Computed properties of V3MoSi2 (Cmmm)

This crystal was derived from Ti3MoSi2 (Cmmm; itself made from TiSi by substitution) by replacing Ti by V.

How was it computed?
The geometry is from r2SCAN (our DFT code, 500 eV cutoff) under symmetry constraints. Values from the hybrid HSE06 (our DFT code) and PBEsol (our DFT code) follow a separate relaxation.

Computing times, on virtual CPUs of a shared AMD EPYC server
Method | k-points | One run
r2SCAN (our DFT code) | 10×10×11 | 56 s on 1 CPU
PBEsol (our DFT code) | 10×10×11 | 54 s on 1 CPU
mBEEF (VASP) | 10×10×11 | not given
r2SCAN+SOC (our DFT code) | 10×10×11 | 3.6 min on 4 CPUs
HSE06 (our DFT code) | 8×8×9 | 42 s on 4 CPUs
RPA@r2SCAN (VASP) | n/a | not given
One run is the wall time to compute the 6-atom cell from scratch, at fixed geometry with those k-points, plus any analysis of its bands, orbitals and charges, which differs between methods. The RPA's time for a cell covers about twenty starts of its program, on the primitive cell and several k-meshes, which count as one run.

HSE06 tends to make a metal's bands too wide and its moments too large, so a GGA is often nearer to measurement. The density of states is a broadened average over interpolated bands, and can be 20% or more from the value at the Fermi level itself.

Where are the atoms?
data_V3MoSi2
_symmetry_space_group_name_H-M 'Cmmm'
_symmetry_Int_Tables_number 65
_cell_length_a 4.028
_cell_length_b 11.808
_cell_length_c 3.362
_cell_angle_alpha 90
_cell_angle_beta 90
_cell_angle_gamma 90
loop_
_atom_site_label
_atom_site_fract_x
_atom_site_fract_y
_atom_site_fract_z
Si1 0 0.3415 0.5
V1 0 0.5 0
V2 0 0.1813 0
Mo1 0 0 0.5

What is known of its stability?
At 0 K, r2SCAN finds no imaginary vibration at the zone centre. The RPA's numerical error is about 5 meV per atom in a crystal with a clear gap and 15 in one without, or at times three times that, so it doesn't resolve smaller differences. In RPA@r2SCAN (VASP), at the r2SCAN geometry, this crystal's formation energy from the elements is −0.302 eV/atom.

What does the calculation predict?
Formation energy (eV/atom): r2SCAN gives −0.358, HSE06 gives −0.418, PBEsol gives −0.384
Volume per atom (Å³): r2SCAN gives 13.32, HSE06 gives 13.19, PBEsol gives 13.11
Bulk modulus (GPa): PBEsol gives 210
Density of states at E_F (states/eV per atom): r2SCAN gives 0.78, HSE06 gives 0.53, PBEsol gives 0.92
Shear modulus (GPa): PBEsol gives 74
Debye temperature from elasticity (K): PBEsol gives 481

It has no band gap in r2SCAN, and the states at the Fermi level are mainly V d. It has none in HSE06 either.